AlRhCo2 (Pmmm)

This crystal was built from IrRhCo2 (P2/m; itself made from Co by substitution) by replacing Ir by Al.

The geometry is from PBEsol (VASP, 450 eV cutoff) under symmetry constraints. Values from the machine-learned potential MACE-MPA-0 follow a separate relaxation.

Computing times, on virtual CPUs of a shared server
Method | k-points | One run
PBEsol (VASP) | 13×8×7 | 5.1 min on 1 CPU
MACE-MPA-0 | n/a | under 1 s on 1 CPU
One run is the wall time to compute the 4-atom cell from scratch, at fixed geometry with those k-points, plus any analysis of its bands, orbitals and charges, which differs between methods.

The cell's proportions changed by 67% as it relaxed. The density of states is a broadened average over interpolated bands, and can be 20% or more from the value at the Fermi level itself. In a related crystal, the mean Fermi velocity still moved on a denser k-mesh. The Fermi velocity is from interpolated bands, which at times puts it 10 to 20% too low. Bulk AlRhCo2 was computed with parallel spins. At its relaxed geometry under PBEsol, the lower of two antiparallel starts ends within 15 meV per magnetic atom, so the true order is left open.

The crystal is orthorhombic (Pmmm). Its primitive cell in extended XYZ format, in Å:
4
Lattice="2.5812 0 -0.4571 0 3.5557 0 -1.6952 0 5.4598" pbc="T T T"
Co 0.662 0 3.739
Co 0.224 0 1.264
Rh 1.291 1.778 -0.229
Al -0.848 1.778 2.73

Formation energy (eV/atom): PBEsol gives −0.198, MACE-MPA-0 gives −0.217
Spin moment per atom (μB): PBEsol gives 0.59
Volume per atom (Å³): PBEsol gives 11.84, MACE-MPA-0 gives 12.35
Bulk modulus (GPa): MACE-MPA-0 gives 179
Density of states at E_F (states/eV per atom): PBEsol gives 1.43
Mean Fermi velocity (10⁵ m/s): PBEsol gives 2.1

It has no band gap in PBEsol, and the states at the Fermi level are mainly Co d and Rh d.

At 0 K, MACE-MPA-0 finds it unstable, with imaginary vibration in a supercell of 64 atoms (down to 64i cm⁻¹).